Relaxed structures from a DFT study of B on Si's site in SiO2 (P3221)

They can include metastable forms and reference structures, such as a clean host or a free molecule. Learned potentials proposed many of the starting structures, and made any amorphous part.

A periodic cell (1 B, 48 O and 23 Si atoms, charge +1, net moment 2 μB), relaxed in DD-RSH-CAM:
72
Lattice="-4.9196 -8.521 0 -9.8392 0 0 0 0 -10.8317" pbc="T T T"
Si -8.64 -6.34 -10.808
Si -1.16 -1.988 -10.816
O -4.634 -1.796 -10.168
O -7.273 -6.031 -10.063
O -9.581 -1.708 -10.093
O -12.151 -6.068 -10.035
O -4.786 -6.741 -9.805
O -9.711 -6.871 -9.746
O -2.173 -2.456 -9.686
O -7.092 -2.447 -9.717
Si -8.506 -2.243 -9.081
Si -11.055 -6.507 -8.977
Si -6.153 -6.488 -9.04
Si -3.604 -2.225 -9.031
O -4.093 -3.579 -8.352
O -6.575 -7.838 -8.313
O -11.59 -7.774 -8.152
O -8.948 -3.444 -8.182
O -10.79 -5.305 -7.967
O -5.966 -5.344 -7.945
O -3.521 -1.086 -7.922
O -8.333 -0.952 -7.928
Si -5.009 -4.282 -7.266
B -12.226 -8.517 -7.219
Si -9.927 -4.236 -7.177
Si -2.592 0 -7.22
O -13.257 -7.561 -6.528
O -8.441 -7.436 -6.519
O -10.889 -3.177 -6.497
O -5.876 -3.208 -6.486
O -4.035 -5.067 -6.25
O -6.693 -0.748 -6.274
O -9.016 -4.944 -6.089
O -1.653 -0.682 -6.129
Si -6.139 -2.017 -5.462
Si -13.429 -6.273 -5.362
Si -8.524 -6.296 -5.411
Si -1.228 -2.032 -5.403
O -7.093 -6.064 -4.756
O -12.012 -6.076 -4.732
O -4.789 -1.658 -4.701
O -9.694 -1.786 -4.645
O -4.662 -6.821 -4.356
O -7.223 -2.469 -4.396
O -2.344 -2.482 -4.372
O -9.554 -6.725 -4.273
Si -10.959 -6.48 -3.583
Si -6.078 -6.533 -3.627
Si -8.577 -2.231 -3.6
Si -3.715 -2.178 -3.634
O -4.192 -3.541 -2.968
O -6.575 -7.861 -2.923
O -11.46 -7.816 -2.895
O -8.99 -3.575 -2.853
O -5.912 -5.395 -2.536
O -10.895 -5.298 -2.524
O -8.39 -1.076 -2.521
O -3.514 -1.086 -2.495
Si -7.505 -8.519 -1.805
Si -5.03 -4.275 -1.832
Si -9.958 -4.246 -1.78
Si -7.466 -0.001 -1.807
O -13.31 -7.446 -1.092
O -8.429 -7.426 -1.117
O -5.968 -3.222 -1.091
O -10.84 -3.123 -1.081
O -4.068 -4.948 -0.754
O -6.54 -0.707 -0.72
O -1.659 -0.659 -0.686
O -9.127 -4.979 -0.639
Si -3.662 -6.295 -0.01
Si -6.037 -2.042 -0.031

A periodic cell (48 O and 24 Si atoms), relaxed in HSE06:
72
Lattice="-4.9196 -8.521 0 -9.8392 0 0 0 0 -10.8317" pbc="T T T"
Si -8.534 -6.275 -10.826
Si -6.075 -2.003 -10.826
O -11.968 -6.028 -10.203
O -7.073 -6.04 -10.199
O -9.545 -1.754 -10.177
O -4.622 -1.753 -10.179
O -9.522 -6.774 -9.653
O -4.599 -6.717 -9.665
O -7.084 -2.488 -9.665
O -2.165 -2.524 -9.7
Si -10.984 -6.528 -9.028
Si -6.061 -6.502 -9.029
Si -8.54 -2.256 -9.021
Si -3.604 -2.252 -9.031
O -11.524 -7.902 -8.386
O -6.55 -7.884 -8.37
O -9.061 -3.639 -8.385
O -4.125 -3.618 -8.364
O -10.92 -5.411 -7.868
O -6.014 -5.367 -7.886
O -8.463 -1.147 -7.855
O -3.504 -1.121 -7.887
Si -7.488 -8.516 -7.221
Si -9.986 -4.269 -7.222
Si -5.07 -4.248 -7.221
Si -7.532 0.001 -7.218
O -13.391 -7.384 -6.576
O -8.419 -7.38 -6.565
O -10.926 -3.139 -6.569
O -6.004 -3.11 -6.57
O -9.05 -4.89 -6.066
O -4.149 -4.891 -6.064
O -6.592 -0.613 -6.058
O -1.648 -0.635 -6.062
Si -8.527 -6.261 -5.41
Si -3.625 -6.265 -5.414
Si -10.982 -2.016 -5.413
Si -6.062 -1.989 -5.412
O -12.007 -6.031 -4.774
O -9.523 -1.795 -4.771
O -4.597 -1.751 -4.789
O -7.089 -5.995 -4.735
O -9.545 -6.771 -4.268
O -4.63 -6.762 -4.253
O -7.052 -2.478 -4.238
O -2.151 -2.497 -4.247
Si -10.994 -6.514 -3.616
Si -6.078 -6.521 -3.594
Si -8.514 -2.263 -3.603
Si -3.611 -2.256 -3.616
O -11.513 -7.882 -2.952
O -6.601 -7.906 -2.967
O -4.151 -3.637 -2.985
O -9.003 -3.65 -2.946
O -10.912 -5.375 -2.478
O -8.468 -1.127 -2.46
O -5.981 -5.42 -2.42
O -3.542 -1.149 -2.444
Si -12.448 -8.518 -1.803
Si -9.97 -4.259 -1.805
Si -5.054 -4.258 -1.804
Si -2.612 -0.003 -1.804
O -8.47 -7.383 -1.165
O -10.893 -3.099 -1.182
O -13.384 -7.384 -1.147
O -5.994 -3.134 -1.141
O -4.091 -4.864 -0.658
O -6.597 -0.633 -0.652
O -9.07 -4.894 -0.63
O -1.684 -0.617 -0.636
Si -13.432 -6.249 -0.002
Si -10.991 -2 -0.007
